Relaxed structures: TeSe2

In a sheet of TeSe2, one Se atom in 24 was replaced by P, S or Cl. All runs used one cell of 36 atoms, in which the atoms and the in-plane lattice relaxed.

A sheet of TeSe2, relaxed in r2SCAN:
36
Lattice="11.8634 6.8493 0 -11.8634 6.8493 0 0 0 16.3991" pbc="T T F"
Se -3.954 2.283 6.547
Se 0 2.283 6.547
Se 3.954 2.283 6.547
Se -9.886 5.708 6.547
Se -5.932 5.708 6.547
Se -1.977 5.708 6.547
Se 1.977 5.708 6.547
Se 5.932 5.708 6.547
Se 9.886 5.708 6.547
Se -3.954 9.132 6.547
Se 0 9.132 6.547
Se 3.954 9.132 6.547
Te 0 0 8.2
Te -5.932 3.425 8.2
Te -1.977 3.425 8.2
Te 1.977 3.425 8.2
Te 5.932 3.425 8.2
Te -7.909 6.849 8.2
Te -3.954 6.849 8.2
Te 0 6.849 8.2
Te 3.954 6.849 8.2
Te 7.909 6.849 8.2
Te -1.977 10.274 8.2
Te 1.977 10.274 8.2
Se -1.977 1.142 9.852
Se 1.977 1.142 9.852
Se -7.909 4.566 9.852
Se -3.954 4.566 9.852
Se 0 4.566 9.852
Se 3.954 4.566 9.852
Se 7.909 4.566 9.852
Se -5.932 7.991 9.852
Se -1.977 7.991 9.852
Se 1.977 7.991 9.852
Se 5.932 7.991 9.852
Se 0 11.416 9.852

A sheet of TeSe2, relaxed in PBEsol:
36
Lattice="11.7365 6.7761 0 -11.7365 6.7761 0 0 0 16.3991" pbc="T T F"
Se -3.912 2.259 6.547
Se 0 2.259 6.547
Se 3.912 2.259 6.547
Se -9.78 5.647 6.547
Se -5.868 5.647 6.547
Se -1.956 5.647 6.547
Se 1.956 5.647 6.547
Se 5.868 5.647 6.547
Se 9.78 5.647 6.547
Se -3.912 9.035 6.547
Se 0 9.035 6.547
Se 3.912 9.035 6.547
Te 0 0 8.2
Te -5.868 3.388 8.2
Te -1.956 3.388 8.2
Te 1.956 3.388 8.2
Te 5.868 3.388 8.2
Te -7.824 6.776 8.2
Te -3.912 6.776 8.2
Te 0 6.776 8.2
Te 3.912 6.776 8.2
Te 7.824 6.776 8.2
Te -1.956 10.164 8.2
Te 1.956 10.164 8.2
Se -1.956 1.129 9.852
Se 1.956 1.129 9.852
Se -7.824 4.517 9.852
Se -3.912 4.517 9.852
Se 0 4.517 9.852
Se 3.912 4.517 9.852
Se 7.824 4.517 9.852
Se -5.868 7.905 9.852
Se -1.956 7.905 9.852
Se 1.956 7.905 9.852
Se 5.868 7.905 9.852
Se 0 11.293 9.852

P substituting for Se in a sheet of TeSe2, 1 in 24, spin-polarized, relaxed in r2SCAN:
36
Lattice="11.8158 6.8218 0 -11.8158 6.8218 0 0 0 16.3991" pbc="T T F"
Se -0.021 2.286 6.505
Se 3.96 2.286 6.505
Se -5.732 5.583 6.489
Se 9.67 5.583 6.489
Se 1.969 5.888 6.489
Se 1.969 12.482 6.505
Se -1.947 5.721 6.571
Se 5.885 5.721 6.571
Se -3.919 9.058 6.571
Se -0.042 9.098 6.571
Se 3.981 9.098 6.571
Se 7.858 9.058 6.571
Te 0.077 0.044 8.208
Te 1.969 3.322 8.208
Te -5.837 3.411 8.18
Te -3.903 6.761 8.18
Te 7.842 6.761 8.18
Te -7.954 6.866 8.208
Te 0.035 6.883 8.18
Te 3.904 6.883 8.18
Te -2.04 10.232 8.18
Te -1.902 3.372 8.26
Te 5.841 3.372 8.26
Te 1.969 10.311 8.26
P 1.969 1.137 9.675
Se -1.87 1.14 9.868
Se -3.886 4.517 9.887
Se 0.047 4.461 9.868
Se 3.892 4.461 9.868
Se 7.824 4.517 9.887
Se -7.929 4.632 9.868
Se -6.007 7.962 9.868
Se -1.969 7.959 9.871
Se 1.969 8.02 9.887
Se 5.908 7.959 9.871
Se 0.052 11.454 9.868

P substituting for Se in a sheet of TeSe2, 1 in 24, spin-polarized, relaxed in PBEsol:
36
Lattice="11.6536 6.7282 0 -11.6536 6.7282 0 0 0 16.3991" pbc="T T F"
Se -0.012 2.25 6.505
Se 3.896 2.25 6.505
Se -5.715 5.542 6.511
Se 9.599 5.542 6.511
Se 1.942 5.736 6.511
Se 1.942 12.321 6.505
Se -1.927 5.622 6.552
Se 5.811 5.622 6.552
Se -3.879 8.95 6.552
Se -0.021 8.977 6.552
Se 3.905 8.977 6.552
Se 7.764 8.95 6.552
Te 0.077 0.045 8.221
Te 1.942 3.275 8.221
Te -5.806 3.378 8.202
Te -1.919 3.351 8.204
Te 5.804 3.351 8.204
Te -3.886 6.703 8.202
Te 0.023 6.739 8.202
Te 3.862 6.739 8.202
Te 7.771 6.703 8.202
Te -7.846 6.773 8.221
Te -1.963 10.106 8.202
Te 1.942 10.119 8.204
P 1.942 1.121 9.73
Se -1.886 1.122 9.867
Se 0.027 4.436 9.867
Se 3.857 4.436 9.867
Se -7.798 4.533 9.867
Se -3.857 4.469 9.879
Se 7.741 4.469 9.879
Se -1.942 7.85 9.885
Se 5.827 7.85 9.885
Se -5.883 7.851 9.867
Se 1.942 7.882 9.879
Se 0.029 11.262 9.867

S substituting for Se in a sheet of TeSe2, 1 in 24, relaxed in r2SCAN:
36
Lattice="11.8461 6.8393 0 -11.8461 6.8393 0 0 0 16.3991" pbc="T T F"
Se 0.001 2.279 6.537
Se 3.948 2.279 6.537
Se -9.872 5.701 6.537
Se -5.95 5.715 6.549
Se 1.974 5.669 6.549
Se 9.899 5.715 6.549
Se -1.983 5.708 6.555
Se 5.932 5.708 6.555
Se -3.937 9.122 6.555
Se -0.003 9.107 6.555
Se 3.952 9.107 6.555
Se 7.885 9.122 6.555
Te 0.027 0.016 8.183
Te -1.988 3.428 8.229
Te 1.974 3.389 8.183
Te 5.937 3.428 8.229
Te -0.009 6.823 8.204
Te 3.957 6.823 8.204
Te -7.924 6.855 8.183
Te -3.959 6.855 8.204
Te 7.907 6.855 8.204
Te 1.974 10.243 8.229
Te -1.956 10.26 8.204
Te 5.905 10.26 8.204
S 1.974 1.14 9.666
Se -1.97 1.154 9.862
Se -0.01 4.549 9.862
Se 3.959 4.549 9.862
Se -3.949 4.56 9.863
Se 7.897 4.56 9.863
Se -5.928 7.993 9.862
Se -1.974 7.979 9.853
Se 1.974 7.979 9.863
Se 5.923 7.979 9.853
Se 0.015 11.396 9.862
Se 3.934 11.396 9.862

S substituting for Se in a sheet of TeSe2, 1 in 24, relaxed in PBEsol:
36
Lattice="11.7189 6.7659 0 -11.7189 6.7659 0 0 0 16.3991" pbc="T T F"
Se -0.007 2.26 6.536
Se 3.914 2.26 6.536
Se 1.953 12.396 6.536
Se -3.917 2.261 6.554
Se -1.963 5.645 6.554
Se 1.953 5.613 6.554
Se 5.869 5.645 6.554
Se -5.881 5.651 6.554
Se 9.787 5.651 6.554
Se -3.895 9.026 6.554
Se -0.001 9.009 6.554
Se 3.907 9.009 6.554
Te 0.022 0.013 8.192
Te -1.961 3.387 8.213
Te 1.953 3.357 8.192
Te 5.867 3.387 8.213
Te -7.835 6.779 8.192
Te -3.914 6.775 8.208
Te -0.004 6.755 8.208
Te 3.91 6.755 8.208
Te 7.82 6.775 8.208
Te 1.953 10.14 8.213
Te -1.942 10.151 8.208
Te 5.848 10.151 8.208
S 1.953 1.128 9.671
Se -1.943 1.137 9.859
Se -3.91 4.513 9.862
Se -0.003 4.498 9.859
Se 3.909 4.498 9.859
Se 7.816 4.513 9.862
Se -5.869 7.902 9.859
Se -1.953 7.894 9.858
Se 1.953 7.889 9.862
Se 5.859 7.894 9.858
Se 0.013 11.28 9.859
Se 3.894 11.28 9.859

Cl substituting for Se in a sheet of TeSe2, 1 in 24, relaxed in r2SCAN:
36
Lattice="12.0016 6.9291 0 -12.0016 6.9291 0 0 0 16.3991" pbc="T T F"
Se -3.982 2.333 6.548
Se -2.011 5.747 6.548
Se 6.012 5.747 6.548
Se 0.029 9.243 6.548
Se 3.971 9.243 6.548
Se -4.019 9.262 6.548
Se 0.036 2.289 6.628
Se 3.964 2.289 6.628
Se 2 5.549 6.588
Se -10.001 5.816 6.628
Se -6.196 5.887 6.588
Se 10.196 5.887 6.588
Te -2.083 3.513 8.191
Te 2 3.514 8.19
Te 6.084 3.513 8.191
Te -7.958 6.904 8.19
Te -0.045 6.868 8.201
Te 4.046 6.868 8.201
Te 11.958 6.904 8.19
Te -4.031 6.999 8.201
Te 8.031 6.999 8.201
Te 2 10.298 8.191
Te -1.925 10.385 8.201
Te 5.925 10.385 8.201
Se -4.02 4.631 9.796
Se 8.021 4.631 9.796
Se -0.055 4.716 9.834
Se 4.055 4.716 9.834
Se -5.89 8.083 9.834
Se -2 8.084 9.771
Se 2 8.061 9.796
Se 6.001 8.084 9.771
Se 9.89 8.083 9.834
Se -0.056 11.453 9.834
Se 4.057 11.453 9.834
Cl 2 1.155 9.964

Cl substituting for Se in a sheet of TeSe2, 1 in 24, relaxed in PBEsol:
36
Lattice="11.8531 6.8434 0 -11.8531 6.8434 0 0 0 16.3991" pbc="T T F"
Se -3.966 2.303 6.562
Se -0.006 2.285 6.596
Se 3.957 2.285 6.596
Se 1.976 5.562 6.587
Se -2.002 5.705 6.562
Se 5.953 5.705 6.562
Se -6.049 5.773 6.587
Se 10 5.773 6.587
Se -3.936 9.146 6.562
Se 0.011 9.101 6.562
Se 3.94 9.101 6.562
Se 1.976 12.539 6.596
Te -1.993 3.432 8.198
Te 5.944 3.432 8.198
Te 1.976 3.496 8.191
Te -7.838 6.806 8.191
Te -0.022 6.843 8.2
Te 3.973 6.843 8.2
Te 11.789 6.806 8.191
Te -3.94 6.863 8.2
Te 7.891 6.863 8.2
Te -1.964 10.246 8.2
Te 1.976 10.245 8.198
Te 5.915 10.246 8.2
Se -3.966 4.571 9.815
Se -0.024 4.603 9.828
Se 3.975 4.603 9.828
Se 7.917 4.571 9.815
Se -5.88 7.985 9.828
Se -1.976 7.984 9.805
Se 1.976 7.967 9.815
Se 5.927 7.984 9.805
Se 9.831 7.985 9.828
Se -0.023 11.365 9.828
Se 3.974 11.365 9.828
Cl 1.976 1.141 9.873
